Pd4Se4TeS3 (P1)

Pd4Se4TeS3 was derived from PdSeS (Pca21; itself made from PdS2 by substitution) by replacing 25% of the S by Te in an ordered pattern.

Method
VASP relaxed the cell in PBEsol, with PBE PAW potentials (S, Se, Pd, Te), a 450 eV cutoff, Gaussian smearing of 0.1 eV.

Computing times, on virtual CPUs of a shared server
Method | k-points | One run
PBEsol (VASP) | 6×6×5 | 2.4 min on 4 CPUs
One run is the wall time to compute the 12-atom cell from scratch, at fixed geometry with those k-points, plus any analysis of its bands, orbitals and charges, which differs between methods.

The formation energy's elemental references include the S8 molecule.

Structure
data_Pd4Se4TeS3
_symmetry_space_group_name_H-M 'P1'
_symmetry_Int_Tables_number 1
_cell_length_a 5.68
_cell_length_b 5.797
_cell_length_c 7.615
_cell_angle_alpha 88.96
_cell_angle_beta 88.65
_cell_angle_gamma 89.57
loop_
_atom_site_label
_atom_site_fract_x
_atom_site_fract_y
_atom_site_fract_z
Te1 0.367 0.8906 0.8838
S1 0.6296 0.1199 0.4082
S2 0.3566 0.6174 0.4084
S3 0.6491 0.382 0.9295
Se1 0.8658 0.6171 0.0973
Se2 0.1286 0.3844 0.581
Se3 0.8457 0.8789 0.5761
Se4 0.1454 0.1147 0.125
Pd1 0.2485 0.9956 0.4885
Pd2 0.7361 0.495 0.4785
Pd3 0.2661 0.4936 0.0127
Pd4 0.7617 0.0108 0.0108

Properties
Formation energy (eV/atom): PBEsol gives −0.276
Volume per atom (Å³): PBEsol gives 20.88

It has no band gap in PBEsol. Local-orbital PBE in the program CP2K has no result, as it relaxes the crystal to another structure. The machine-learned potential PET-OMAD-S has no result, as it relaxes the crystal to another structure.